Relaxed structures: Mo2SSe3

Sheets with different numbers of (001) layers were taken from layered Mo2SSe3, stacked as in the bulk. Indices refer to the conventional cell of the ordered crystal (Pmn21). On the hexagonal axes of the simpler crystal in which S and Se aren't told apart, (001) is of the type {0001}. Each sheet stands free in vacuum, and its atoms and in-plane lattice relaxed.

A sheet of Mo2SSe3 (Pmn21), 1 layer, relaxed in r2SCAN+D3(BJ) (VASP):
6
Lattice="3.2702 0 0 0 5.6603 0 0 0 16.3953" pbc="T T F"
Se 1.635 0.459 6.516
Se 0 3.292 6.552
Mo 1.635 2.33 8.212
Mo 0 5.196 8.208
S 1.635 0.46 9.716
Se 0 3.293 9.886

A sheet of Mo2SSe3 (Pmn21), 1 layer, relaxed in rev-vdW-DF2 (Quantum ESPRESSO):
6
Lattice="3.2645 0 0 0 5.6495 0 0 0 16.3953" pbc="T T F"
Se 1.632 0.458 6.502
Se 0 3.286 6.536
Mo 1.632 2.327 8.212
Mo 0 5.185 8.21
S 1.632 0.459 9.729
Se 0 3.287 9.901

A sheet of Mo2SSe3 (Pmn21), 2 layers, relaxed in r2SCAN+D3(BJ) (VASP):
12
Lattice="3.2688 0 0 0 5.658 0 0 0 22.8585" pbc="T T F"
Se 1.634 0.459 6.511
Se 0 3.292 6.546
Mo 1.634 2.329 8.205
Mo 0 5.195 8.204
S 1.634 0.461 9.713
Se 0 3.291 9.876
Se 1.634 2.363 13.022
Se 0 5.202 12.984
Mo 1.634 0.463 14.679
Mo 0 3.329 14.68
S 0 5.197 16.186
Se 1.634 2.367 16.354

A sheet of Mo2SSe3 (Pmn21), 2 layers, relaxed in rev-vdW-DF2 (Quantum ESPRESSO):
12
Lattice="3.2653 0 0 0 5.651 0 0 0 22.8585" pbc="T T F"
Se 1.633 0.457 6.489
Se 0 3.287 6.522
Mo 1.633 2.326 8.197
Mo 0 5.186 8.197
S 1.633 0.459 9.721
Se 0 3.286 9.886
Se 1.633 2.361 13.013
Se 0 5.197 12.976
Mo 1.633 0.464 14.688
Mo 0 3.326 14.688
S 0 5.192 16.207
Se 1.633 2.365 16.377
